Relaxed structures: Ga5PAs4

In Ga5PAs4, one Ga atom in 15 (site 3 of 5) was replaced by In or Hg. All runs used one cell of 30 atoms, in which the atoms and the lattice relaxed.

In substituting for Ga (site 3 of 5) in Ga5PAs4 (Cm), 1 in 15, relaxed in r2SCAN:
30
Lattice="-6.6248 5.9938 0.001 6.6248 5.9938 -0.001 4.8194 0 -8.5223" pbc="T T T"
As 0.559 6.097 -8.183
As 7.183 7.888 -8.184
As 7.239 3.996 -8.126
In 1.185 3.996 -6.801
Ga 7.814 5.974 -6.813
Ga 1.189 8.012 -6.811
As 3.751 3.996 -6.414
As 10.238 5.992 -6.421
As 3.613 7.994 -6.42
Ga 4.243 1.987 -5.125
Ga 4.243 6.005 -5.125
Ga 4.173 9.99 -5.102
As 6.642 6.006 -4.646
As 0.017 7.979 -4.645
As -0.075 3.996 -4.532
Ga 0.585 1.989 -3.309
Ga 0.585 6.003 -3.309
Ga 0.567 9.99 -3.342
As 3.033 2.016 -2.992
As 3.033 5.976 -2.992
As 2.991 9.99 -2.959
Ga 3.699 3.996 -1.702
Ga -2.953 6.01 -1.73
Ga 3.672 7.976 -1.731
P -0.621 1.998 -1.266
P -0.621 5.994 -1.266
P -0.594 9.99 -1.271
Ga 0.007 3.996 -0.085
Ga 6.577 6.005 -0.071
Ga -0.048 7.98 -0.07

In substituting for Ga (site 3 of 5) in Ga5PAs4 (Cm), 1 in 15, relaxed in PBEsol:
30
Lattice="-6.6129 5.9834 0.0008 6.6129 5.9834 -0.0008 4.8104 0 -8.5076" pbc="T T T"
As 0.558 6.086 -8.169
As 7.171 7.876 -8.17
As 7.224 3.989 -8.113
In 1.182 3.989 -6.789
Ga 7.798 5.963 -6.799
Ga 1.185 7.998 -6.798
As 3.744 3.989 -6.407
As 10.219 5.981 -6.412
As 3.606 7.981 -6.411
Ga 4.234 1.982 -5.118
Ga 4.234 5.995 -5.118
Ga 4.164 9.972 -5.094
As 6.63 5.996 -4.636
As 0.017 7.965 -4.635
As -0.074 3.989 -4.523
Ga 0.584 1.985 -3.3
Ga 0.584 5.993 -3.3
Ga 0.563 9.972 -3.335
As 3.028 2.013 -2.986
As 3.028 5.965 -2.986
As 2.984 9.972 -2.954
Ga 3.696 3.989 -1.697
Ga -2.944 5.998 -1.728
Ga 3.669 7.963 -1.729
P -0.619 1.994 -1.263
P -0.619 5.984 -1.263
P -0.592 9.972 -1.268
Ga 0.006 3.989 -0.09
Ga 6.564 5.994 -0.073
Ga -0.049 7.968 -0.072

Hg substituting for Ga (site 3 of 5) in Ga5PAs4 (Cm), 1 in 15, relaxed in r2SCAN:
30
Lattice="-6.6306 5.969 -0.0134 6.6306 5.969 0.0134 4.805 0 -8.5199" pbc="T T T"
As 0.53 6.062 -8.193
As 7.161 7.866 -8.18
As 7.227 3.979 -8.12
Hg 1.182 3.979 -6.794
Ga 7.812 5.968 -6.803
Ga 1.182 7.96 -6.817
As 3.728 3.979 -6.411
As 10.235 5.97 -6.405
As 3.604 7.958 -6.418
Ga 4.248 1.99 -5.131
Ga 4.248 5.969 -5.131
Ga 4.18 9.948 -5.095
As 6.644 5.992 -4.633
As 0.013 7.936 -4.646
As -0.087 3.979 -4.546
Ga 0.577 2 -3.308
Ga 0.577 5.958 -3.308
Ga 0.559 9.948 -3.347
As 3.028 2.012 -2.996
As 3.028 5.946 -2.996
As 2.979 9.948 -2.956
Ga 3.705 3.979 -1.695
Ga -2.969 5.985 -1.729
Ga 3.662 7.943 -1.715
P -0.638 1.996 -1.265
P -0.638 5.963 -1.265
P -0.597 9.948 -1.272
Ga 0.001 3.979 -0.072
Ga 6.591 5.986 -0.061
Ga -0.04 7.942 -0.075

Hg substituting for Ga (site 3 of 5) in Ga5PAs4 (Cm), 1 in 15, relaxed in PBEsol:
30
Lattice="-6.618 5.956 -0.0143 6.618 5.956 0.0143 4.7947 0 -8.5033" pbc="T T T"
As 0.53 6.04 -8.173
As 7.148 7.858 -8.159
As 7.21 3.971 -8.105
Hg 1.178 3.971 -6.781
Ga 7.795 5.956 -6.79
Ga 1.177 7.942 -6.804
As 3.711 3.971 -6.403
As 10.214 5.956 -6.393
As 3.596 7.941 -6.408
Ga 4.239 1.986 -5.122
Ga 4.239 5.956 -5.122
Ga 4.171 9.927 -5.084
As 6.63 5.98 -4.621
As 0.012 7.917 -4.636
As -0.082 3.971 -4.545
Ga 0.575 1.997 -3.298
Ga 0.575 5.944 -3.298
Ga 0.555 9.927 -3.339
As 3.021 2.009 -2.99
As 3.021 5.932 -2.99
As 2.972 9.927 -2.95
Ga 3.702 3.971 -1.69
Ga -2.961 5.973 -1.726
Ga 3.657 7.925 -1.712
P -0.637 1.992 -1.262
P -0.637 5.949 -1.262
P -0.594 9.927 -1.268
Ga 0.001 3.971 -0.076
Ga 6.579 5.973 -0.062
Ga -0.039 7.924 -0.077
